Relaxed structures: RbH3O2

In RbH3O2, one Rb atom in 6 was replaced by Na, K or Cs. All runs used one cell of 36 atoms, in which the atoms and the lattice relaxed.

RbH3O2 (Cmc21), relaxed in HSE06 (VASP):
{"group": "Cmc2_1", "cell": {"a": 4.214, "b": 11.235, "c": 6.033}, "sites": [["H", "4a", 0, 0.488, 0.7432], ["H", "8b", 0.1926, 0.1095, 0.0356], ["O", "4a", 0, 0.1606, 0.0027], ["O", "4a", 0, 0.4677, 0.5871], ["Rb", "4a", 0, 0.1532, 0.5121]]}

RbH3O2 (started in Cmc21), relaxed in PBEsol (VASP):
{"group": "Cc", "cell": {"a": 4.183, "b": 11.053, "c": 5.834, "beta": 90.02}, "sites": [["H", "4a", 0.1994, 0.1056, 0.4643], ["H", "4a", 0.3006, 0.3944, 0.9643], ["H", "4a", 0.4999, 0.0101, 0.2493], ["O", "4a", 0, 0.1589, 0.4999], ["O", "4a", 0.5, 0.031, 0.4138], ["Rb", "4a", 0, 0.1567, 0.9921]]}

RbH3O2 (started in Cmc21), relaxed in r2SCAN (VASP):
{"group": "Cc", "cell": {"a": 4.219, "b": 10.882, "c": 5.938, "beta": 90.01}, "sites": [["H", "4a", 0, 0.4899, 0.259], ["H", "4a", 0.1932, 0.1075, 0.5344], ["H", "4a", 0.3068, 0.3925, 0.0345], ["O", "4a", 0, 0.4669, 0.1007], ["O", "4a", 0.5, 0.3422, 0.9893], ["Rb", "4a", 0.5, 0.3463, 0.4985]]}

Na substituting for Rb in RbH3O2 (Cmc21), 1 in 6, relaxed in HSE06 (VASP):
36
Lattice="-4.119 0.04 5.8726 2.0545 -5.6729 5.8305 2.0561 5.7549 5.9085" pbc="T T T"
Rb -0.038 -1.766 3.009
O 0.048 1.867 2.963
H 0.836 1.242 3.114
H -0.774 1.299 3.138
H -2.077 0.19 4.359
Rb 2.047 -3.958 5.825
O 0.128 -1.741 5.879
H -0.731 -1.226 6.037
H 0.892 -1.114 6.043
Rb 0.015 1.74 6.019
O 1.911 3.97 5.969
H 1.154 4.613 6.106
O -2.064 -0.373 6.312
O 2.212 -0.136 6.342
H -2.077 -0.157 7.258
H 2.162 0.001 7.302
H -1.275 -4.402 8.766
Rb 0 -1.727 8.828
O 2.064 0.419 9.243
O -0.013 -5.231 9.253
O -2.067 0.316 9.253
H -0.835 1.293 9.321
H 0.781 1.331 9.319
O -0.04 1.917 9.436
H -2.084 0.126 10.203
H 2.09 0.215 10.19
O 0.011 -1.797 11.781
H -0.78 -1.18 11.942
H 0.788 -1.162 11.93
Na -0.019 1.442 11.932
H -1.344 4.524 11.98
O 1.9 -0.065 12.199
H 1.96 0.107 13.152
O -0.02 1.877 14.343
H -0.817 1.332 14.652
Rb 0.024 -1.651 14.788

Na substituting for Rb in RbH3O2 (Cmc21), 1 in 6, relaxed in PBEsol (VASP):
36
Lattice="-4.1095 0.0441 5.684 2.049 -5.5562 5.6383 2.0489 5.6444 5.7213" pbc="T T T"
Rb -0.034 -1.763 2.896
O 0.041 1.825 2.878
H 0.855 1.187 3.022
H -0.803 1.236 3.053
H -2.075 0.166 4.261
O 0.108 -1.701 5.684
H -0.773 -1.166 5.849
O 1.921 3.894 5.76
H 0.9 -1.065 5.852
Rb 0.003 1.751 5.857
H 1.137 4.544 5.906
O -2.064 -0.367 6.104
O 2.187 -0.147 6.123
H -2.074 -0.143 7.068
H 2.145 0.004 7.101
H -1.241 -4.341 8.507
Rb 0.006 -1.733 8.543
O -0.013 -5.134 8.943
O -2.055 0.322 8.933
O 2.056 0.426 8.935
H -0.859 1.243 8.97
H 0.809 1.284 8.972
O -0.038 1.892 9.06
H -2.072 0.124 9.901
H 2.08 0.214 9.9
Rb -2.066 -3.789 11.308
O 0.005 -1.748 11.388
H 0.806 -1.093 11.542
Na -0.023 1.529 11.523
H -0.807 -1.11 11.555
H -1.304 4.474 11.595
O 1.91 -0.071 11.789
H 1.962 0.111 12.76
O -0.015 1.855 13.9
H -0.838 1.292 14.206
Rb 0.014 -1.642 14.286

Na substituting for Rb in RbH3O2 (Cmc21), 1 in 6, relaxed in r2SCAN (VASP):
36
Lattice="-4.141 0.063 5.799 2.0613 -5.4576 5.7307 2.0651 5.588 5.8567" pbc="T T T"
Rb -0.054 -1.697 2.903
O 0.052 1.809 2.861
H 0.846 1.197 3.06
H -0.775 1.262 3.094
H -2.088 0.187 4.378
O 0.104 -1.662 5.738
O 1.946 3.848 5.836
Rb -0.009 1.719 5.907
H -0.756 -1.16 5.955
H 0.878 -1.055 5.952
H 1.179 4.472 6.031
O -2.079 -0.36 6.298
O 2.206 -0.11 6.299
H -2.096 -0.137 7.245
H 2.164 0.034 7.262
H -1.284 -4.215 8.647
Rb 0.01 -1.641 8.662
O -0.02 -4.986 9.178
O -2.08 0.338 9.177
O 2.084 0.456 9.172
H -0.845 1.278 9.22
H 0.79 1.321 9.219
O -0.042 1.907 9.314
H -2.102 0.149 10.131
H 2.103 0.244 10.121
Rb -2.077 -3.725 11.454
O 0 -1.68 11.556
H -0.797 -1.074 11.763
H 0.784 -1.057 11.756
Na -0.039 1.534 11.77
H -1.332 4.419 11.836
O 1.918 -0.028 12.087
H 1.974 0.174 13.037
O -0.023 1.877 14.136
Rb 0.022 -1.534 14.515
H -0.825 1.347 14.477

K substituting for Rb in RbH3O2 (Cmc21), 1 in 6, relaxed in HSE06 (VASP):
36
Lattice="-4.1775 -0.0053 5.9764 2.0885 -5.6264 5.9812 2.0894 5.6168 5.9718" pbc="T T T"
O 0.019 1.809 3
Rb -0.01 -1.73 3.07
H -0.796 1.239 3.195
H 0.822 1.221 3.199
H -2.092 0.143 4.448
Rb 2.092 -3.917 6.017
O -0.017 -1.842 6.012
Rb 0.001 1.709 6.074
H -0.826 -1.256 6.202
H 0.788 -1.258 6.186
H 1.304 4.366 6.176
O -2.087 -0.361 6.505
O 2.096 -0.334 6.478
H -2.092 -0.146 7.45
H 2.099 -0.114 7.421
Rb 0.009 -1.731 9.037
H -1.282 -4.398 9.112
O -0.017 1.823 9.097
H -0.824 1.222 9.244
H 0.801 1.238 9.238
O 0 -5.253 9.488
O -2.091 0.318 9.493
O 2.092 0.364 9.479
H -2.093 0.11 10.44
H 2.096 0.147 10.424
O -0.002 -1.822 11.98
K -0.006 1.686 12.04
O -2.068 3.776 11.989
H -0.81 -1.236 12.161
H 0.806 -1.233 12.151
H -1.259 4.362 12.178
O 2.081 -0.336 12.433
H 2.082 -0.108 13.374
O -0.001 1.779 14.836
Rb 0.001 -1.719 15.016
H -0.81 1.216 15.082

K substituting for Rb in RbH3O2 (Cmc21), 1 in 6, relaxed in PBEsol (VASP):
36
Lattice="-4.1616 -0.0046 5.7884 2.079 -5.5197 5.7915 2.0798 5.5112 5.7833" pbc="T T T"
O 0.015 1.76 2.892
Rb -0.011 -1.734 2.953
H -0.823 1.175 3.098
H 0.843 1.159 3.1
H -2.085 0.124 4.35
Rb 2.084 -3.798 5.805
O -0.022 -1.795 5.806
Rb -0.002 1.72 5.868
H -0.852 -1.192 6.008
H 0.808 -1.199 5.99
H 1.272 4.323 5.978
O -2.08 -0.345 6.297
O 2.078 -0.332 6.264
H 2.085 -0.104 7.224
H -2.085 -0.127 7.261
Rb 0.008 -1.74 8.733
H -1.253 -4.351 8.832
O -0.014 1.777 8.794
H -0.846 1.162 8.949
H 0.828 1.176 8.942
O -0.004 -5.161 9.183
O -2.083 0.31 9.185
O 2.083 0.348 9.169
H -2.086 0.096 10.15
H 2.088 0.128 10.133
O -0.003 -1.773 11.586
K -0.008 1.716 11.639
O -2.06 3.719 11.593
H -0.836 -1.173 11.777
H 0.829 -1.169 11.766
H -1.228 4.322 11.794
O 2.077 -0.328 12.029
H 2.076 -0.091 12.987
O -0.004 1.735 14.361
Rb -0.002 -1.729 14.523
H -0.837 1.157 14.611

K substituting for Rb in RbH3O2 (Cmc21), 1 in 6, relaxed in r2SCAN (VASP):
36
Lattice="-4.2035 -0.0041 5.8955 2.0987 -5.4189 5.8974 2.0988 5.4107 5.8894" pbc="T T T"
O 0.009 1.714 2.876
Rb -0.01 -1.664 2.95
H -0.81 1.173 3.146
H 0.819 1.161 3.152
H -2.109 0.122 4.476
O -0.042 -1.761 5.85
Rb -0.006 1.673 5.916
H -0.848 -1.192 6.115
H 0.772 -1.205 6.089
H 1.331 4.211 6.078
O -2.099 -0.346 6.503
O 2.086 -0.346 6.459
H -2.106 -0.113 7.447
H 2.097 -0.1 7.4
Rb 0.002 -1.67 8.837
O -0.006 1.733 8.887
H -1.298 -4.255 8.981
H -0.823 1.164 9.113
H 0.816 1.169 9.105
O -0.011 -5.038 9.437
O 2.109 0.356 9.432
O -2.107 0.339 9.451
H -2.11 0.111 10.396
H 2.111 0.122 10.377
Rb -2.099 -3.758 11.745
O -0.012 -1.715 11.728
O -2.057 3.652 11.741
K -0.008 1.635 11.799
H -0.827 -1.159 11.984
H 0.806 -1.159 11.974
H -1.251 4.222 12.006
O 2.105 -0.358 12.336
H 2.102 -0.094 13.272
O -0.012 1.68 14.556
Rb -0.001 -1.677 14.73
H -0.822 1.148 14.871

Cs substituting for Rb in RbH3O2 (Cmc21), 1 in 6, relaxed in HSE06 (VASP):
36
Lattice="-4.2346 0.0252 6.0906 2.1185 -5.6431 6.0677 2.1184 5.6935 6.1154" pbc="T T T"
Rb 0.008 -1.711 3.094
O -0.019 1.835 3.091
H -0.826 1.248 3.275
H 0.796 1.263 3.268
H -2.113 0.134 4.51
O 0.025 -1.737 6.066
Rb 0.003 1.755 6.139
O 2.084 3.929 6.085
Rb 2.113 -3.898 6.198
H -0.789 -1.176 6.277
H 0.843 -1.182 6.313
H 1.27 4.487 6.342
O -2.122 -0.326 6.605
O 2.124 -0.394 6.676
H -2.117 -0.095 7.545
H 2.116 -0.15 7.614
O 0.007 1.827 9.047
Rb -0.005 -1.681 9.196
O -2.103 -3.785 9.286
H -0.804 1.272 9.283
H 0.813 1.265 9.286
H -1.294 -4.382 9.413
O 0.004 -5.287 9.634
O -2.121 0.419 9.643
O 2.12 0.401 9.648
H -2.118 0.166 10.577
H 2.115 0.15 10.582
O 0.013 -1.772 12.18
Cs 0.003 1.791 12.247
H -0.8 -1.215 12.409
H 0.821 -1.211 12.42
H -1.336 4.514 12.386
O 2.12 -0.353 12.785
H 2.123 -0.125 13.727
Rb 0.002 -1.667 15.284
H -0.798 1.32 15.525

Cs substituting for Rb in RbH3O2 (Cmc21), 1 in 6, relaxed in PBEsol (VASP):
36
Lattice="-4.2123 0.0227 5.8967 2.1049 -5.532 5.8745 2.1055 5.5781 5.9176" pbc="T T T"
Rb 0.006 -1.728 2.971
O -0.015 1.776 2.968
H -0.847 1.178 3.169
H 0.822 1.189 3.16
H -2.101 0.119 4.415
O 0.024 -1.683 5.857
Rb 0.007 1.767 5.915
O 2.071 3.871 5.879
Rb 2.092 -3.779 5.976
H -0.815 -1.11 6.075
H 0.866 -1.113 6.117
H 1.232 4.441 6.151
O -2.111 -0.309 6.381
O 2.112 -0.367 6.462
H -2.105 -0.074 7.339
H 2.104 -0.129 7.42
O 0.003 1.763 8.739
Rb -0.01 -1.699 8.874
O -2.095 -3.732 8.96
H -0.831 1.195 8.989
H 0.832 1.191 8.991
H -1.26 -4.342 9.106
O 0.001 -5.188 9.328
O -2.109 0.394 9.33
O 2.106 0.379 9.333
H -2.106 0.138 10.28
H 2.1 0.119 10.282
O 0.007 -1.714 11.771
Cs 0.001 1.788 11.831
H -0.829 -1.144 12.015
H 0.839 -1.142 12.029
H -1.302 4.465 11.991
O 2.101 -0.338 12.385
H 2.104 -0.109 13.346
Rb 0.002 -1.689 14.772
H -0.825 1.243 15.017

Cs substituting for Rb in RbH3O2 (Cmc21), 1 in 6, relaxed in r2SCAN (VASP):
36
Lattice="-4.2462 0.0223 6.0067 2.1262 -5.4582 5.9873 2.1258 5.5024 6.0303" pbc="T T T"
Rb 0.005 -1.668 2.971
O -0.017 1.738 2.962
H -0.829 1.18 3.226
H 0.803 1.191 3.21
O -2.121 0.362 3.608
H -2.12 0.126 4.551
O 0.035 -1.618 5.899
O 2.074 3.862 5.925
Rb 2.107 -3.756 6.04
Rb 0.019 1.703 5.972
H -0.786 -1.096 6.183
H 0.858 -1.105 6.224
H 1.259 4.382 6.261
O -2.13 -0.326 6.593
O 2.145 -0.406 6.669
H -2.121 -0.066 7.529
H 2.134 -0.145 7.606
O 0.019 1.713 8.84
Rb -0.007 -1.659 8.987
H -0.798 1.193 9.142
H 0.825 1.179 9.149
H -1.3 -4.262 9.282
O -2.121 0.415 9.581
O 2.126 0.374 9.591
H -2.12 0.12 10.505
H 2.124 0.095 10.52
O 0.023 -1.694 11.938
Cs 0.001 1.753 12
H -0.794 -1.168 12.235
H -1.349 4.405 12.212
H 0.829 -1.159 12.25
O 2.116 -0.351 12.709
H 2.121 -0.101 13.648
Rb 0.013 -1.64 15.003
O 0.008 1.813 15.103
H -0.808 1.238 15.302
